DyCr2BAs (Cmcm)

The starting structure is that of DyRu2CP (Cmcm), with Ru replaced by Cr, C replaced by B, and P replaced by As.

Method
VASP relaxed the atoms and the lattice in PBE, with PBE PAW potentials (B, Cr_pv, As, Dy_3), a 520 eV cutoff, Gaussian smearing of 0.1 eV and 7×7×4 k-points along the computed cell's own vectors. The spins are collinear and spin–orbit coupling is left out, so no moment has an orbital part. An atom's moment is the part within a sphere round it, so the atoms' moments needn't add up to the cell's.

Computing times, on virtual CPUs of a shared server
Method | k-points | Work | Runs | Total CPU time
PBE (VASP) | 7×7×4 | 1 cell of 10 atoms, relaxed | 6 | 2.5 h
A total includes any relaxation, mostly from another method's geometry, and further runs for band edges, spin states, other properties or references, whose cells and meshes can differ.

The 4f electrons of Dy are frozen in the core, as in Dy³⁺, so no computed moment includes theirs. By Hund's rules the free ion has 10 μB, from spin and orbit together, and a crystal's field can lower that. The PBE formation energy is against the pure elements, each relaxed by the same method, and has no fitted corrections. In a test on known compounds, such values lay typically 0.05 eV per atom from measured enthalpies, and over 0.18 in one case of ten. It doesn't show whether the crystal is stable against other compounds.

Results
Property | Method and value
Net spin moment of the 10-atom cell, without the 4f electrons of Dy | PBE gives 0.00 μB
Formation energy | PBE gives −0.322 eV/atom
Volume | PBE gives 14.90 Å³ per atom

In PBE the state given has no atom with a moment of 0.1 μB or more, and no gap or one of under 0.1 eV. Its spins started with sizes of 3 μB on Cr. The crystal was first relaxed from a start with parallel spins, and two other patterns of signs were then tried at that geometry. Both ended with much the same moments as the first. An order that wasn't tried may lie lower. The relaxation kept the symmetry of the atoms and their starting spins. Any distortions of under 0.02 Å were then averaged out.

Structure
The crystal is orthorhombic, Cmcm (No. 63), with a = 3.840 Å, b = 10.590 Å, c = 7.327 Å. These and the sites are of the conventional cell, and the computed one has 10 atoms.

Element | Site | Position | Spin moment in PBE, without the 4f electrons of Dy (μB)
B | 4a | 0, 0, 0 | 0.00
Cr | 8f | 0, 0.1816, 0.0637 | 0.00
As | 4c | 0, 0.7459, 1/4 | 0.00
Dy | 4c | 0, 0.4659, 1/4 | 0.00